Ta4ReWMnCr (Pm)

This crystal was derived from Ta2WMn (Pmma) by replacing 50% of the W by Re in an ordered pattern, then making a 2 + 2 superlattice of Mn and Cr (010) planes (on the ordered crystal's own axes).

We optimised the atoms and lattice with plane-wave r2SCAN, keeping the symmetry. For comparison we relaxed it with the hybrid HSE06 and PBEsol.

Computing times, on virtual CPUs of a shared AMD EPYC server
Method | k-points | One run
r2SCAN | 10×4×4 | 2.4 min on 2 CPUs
PBEsol | 10×4×4 | 3 min on 1 CPU
r2SCAN+rVV10 | 10×4×4 | 1.8 min on 2 CPUs
HISS+SOC | 10×4×4 | 25 min on 16 CPUs
HSE06 | 10×4×4 | 2.1 min on 12 CPUs
One run is the wall time to compute the 16-atom cell from scratch, at fixed geometry with those k-points, plus any analysis of its bands, orbitals and charges, which differs between methods.

The properties listed below are for a state with no moment on Cr or Mn. The formation energy's elemental references include antiferromagnetic fcc Mn. HSE06 tends to make a metal's bands too wide and its moments too large, so a GGA is often nearer to measurement. The density of states is a broadened average over interpolated bands, and can be 20% or more from the value at the Fermi level itself.

The crystal is monoclinic (Pm). Its primitive cell in fractional coordinates:
a, b, c = 3.139, 8.85, 8.926 Å; α, β, γ = 90.04°, 90°, 90°
Cr 0.5 0.8785 0.3744
Cr 0.5 0.1223 0.6254
Mn 0.5 0.8793 0.8762
Mn 0.5 0.1228 0.1239
Ta 0 0.1183 0.3737
Ta 0 0.118 0.8762
Ta 0 0.8849 0.1236
Ta 0 0.8844 0.6265
Ta 0 0.6305 0.3747
Ta 0 0.6309 0.8754
Ta 0 0.3662 0.1247
Ta 0 0.3664 0.6252
Re 0.5 0.3708 0.3743
Re 0.5 0.3708 0.8756
W 0.5 0.628 0.1246
W 0.5 0.6278 0.6256

Property | Method and value
Formation energy (eV/atom) | r2SCAN gives −0.144, HSE06 gives 0.049, PBEsol gives −0.186
Volume per atom (Å³) | r2SCAN gives 15.50, HSE06 gives 15.45, PBEsol gives 15.24
Density of states within 0.4 eV of E_F (states/eV per atom) | r2SCAN gives 0.57, HSE06 gives 0.48, PBEsol gives 0.59

It has no band gap in r2SCAN. It has none in HISS+SOC or HSE06 either.

At 0 K, PBEsol finds no imaginary vibration at the zone centre.